Ca2PtAu (P21/m)

The starting structure is a calculated one from the Alexandria database (agm005604718).

r2SCAN: meta-GGA DFT (our DFT code), gave the structure
PBEsol: plane-wave DFT (our DFT code), relaxed for itself
SevenNet-l3i5: machine-learned potential, relaxed for itself

Computing times, on virtual CPUs of a shared AMD EPYC server
Method | k-points | One run
r2SCAN (our DFT code) | 7×9×5 | 2.1 min on 1 CPU
r2SCAN (VASP) | 7×9×5 | not given
PBEsol (our DFT code) | 7×9×5 | 59 s on 1 CPU
MS0 (VASP) | 7×9×5 | not given
r2SCAN+SOC (our DFT code) | 7×9×5 | 4.2 min on 4 CPUs
HSE06 (our DFT code) | 7×9×5 | 3 min on 8 CPUs
SevenNet-l3i5 | n/a | under 1 s on 1 CPU
One run is the wall time to compute the 8-atom cell from scratch, at fixed geometry with those k-points, plus any analysis of its bands, orbitals and charges, which differs between methods.

The density of states is a broadened average over interpolated bands, and can be 20% or more from the value at the Fermi level itself.

The crystal is monoclinic, P21/m (No. 11), with a = 5.797 Å, b = 4.432 Å, c = 7.936 Å, β = 110.4°. Its sites are Ca 2e (0.211, 3/4, 0.434), 2e (0.773, 1/4, 0.076); Pt 2e (0.347, 1/4, 0.711); Au 2e (0.334, 1/4, 0.211).

Formation energy (eV/atom): r2SCAN gives −0.933, PBEsol gives −0.812, SevenNet-l3i5 gives −0.869
Volume per atom (Å³): r2SCAN gives 23.88, PBEsol gives 23.23, SevenNet-l3i5 gives 24.43
Bulk modulus (GPa): PBEsol gives 61, SevenNet-l3i5 gives 55
Density of states at E_F (states/eV per atom): r2SCAN gives 0.32, PBEsol gives 0.34
Shear modulus (GPa): PBEsol gives 26, SevenNet-l3i5 gives 21
Debye temperature from elasticity (K): PBEsol gives 203, SevenNet-l3i5 gives 184
Highest phonon at Γ (cm⁻¹): PBEsol gives 213, SevenNet-l3i5 gives 184

It has no band gap in r2SCAN. It has none in HSE06 either.

At 0 K, PBEsol finds no imaginary vibration at the zone centre.